Crystal record: Ca2PtInN (P4/mmm)

Ca2PtInN was built from Ca2IrInN (P4/mmm) by replacing Ir by Pt.

How was it computed?
We optimised the atoms and lattice with plane-wave r2SCAN in our DFT code, keeping the symmetry. For comparison we relaxed it with the hybrid HSE06 (our DFT code), PBEsol (our DFT code) and the machine-learned potential PET-OMat-S.

Computing times, on virtual CPUs of a shared AMD EPYC server
Method | k-points | One run
r2SCAN (our DFT code) | 8×8×10 | 43 s on 1 CPU
r2SCAN (VASP) | 8×8×10 | not given
PBEsol (our DFT code) | 8×8×10 | 27 s on 1 CPU
r2SCAN (our DFT code, second run) | 8×8×10 | 25 s on 1 CPU
mBEEF (VASP) | 8×8×10 | not given
HSE06 (our DFT code) | 7×7×8 | 37 s on 4 CPUs
PET-OMat-S | n/a | under 1 s on 1 CPU
One run is the wall time to compute the 5-atom cell from scratch, at fixed geometry with those k-points, plus any analysis of its bands, orbitals and charges, which differs between methods.

A machine-learned potential finds that this structure, once disturbed, distorts and gains at least 6 meV per atom. HSE06 tends to make a metal's bands too wide and its moments too large, so a GGA is often nearer to measurement. The density of states is a broadened average over interpolated bands, and can be 20% or more from the value at the Fermi level itself.

Where are the atoms?
The crystal is tetragonal (P4/mmm). Its primitive cell in extended XYZ format, in Å:
5
Lattice="5.0724 0 0 0 5.0724 0 0 0 3.9226" pbc="T T T"
N 0 0 1.961
Ca 0 2.536 1.961
Ca 2.536 0 1.961
In 2.536 2.536 0
Pt 0 0 0

What does the calculation predict?
Property | Method and value
Formation energy (eV/atom) | r2SCAN gives −0.612, HSE06 gives −0.481, PBEsol gives −0.579, PET-OMat-S gives −0.550
Volume per atom (Å³) | r2SCAN gives 20.19, HSE06 gives 19.74, PBEsol gives 19.64, PET-OMat-S gives 20.92
Bulk modulus (GPa) | HSE06 gives 76, PBEsol gives 69
Density of states at E_F (states/eV per atom) | r2SCAN gives 0.67, HSE06 gives 0.44, PBEsol gives 0.67
Shear modulus (GPa) | HSE06 gives 37
Debye temperature from elasticity (K) | HSE06 gives 288
Highest phonon at Γ (cm⁻¹) | HSE06 gives 521, PBEsol gives 724, PET-OMat-S gives 745

It has no band gap in r2SCAN. It has none in HSE06 either.

What is known of its stability?
At 0 K, PBEsol finds no imaginary vibration at the zone centre, though HSE06 finds it unstable, with imaginary vibration at the zone centre (down to 71i cm⁻¹).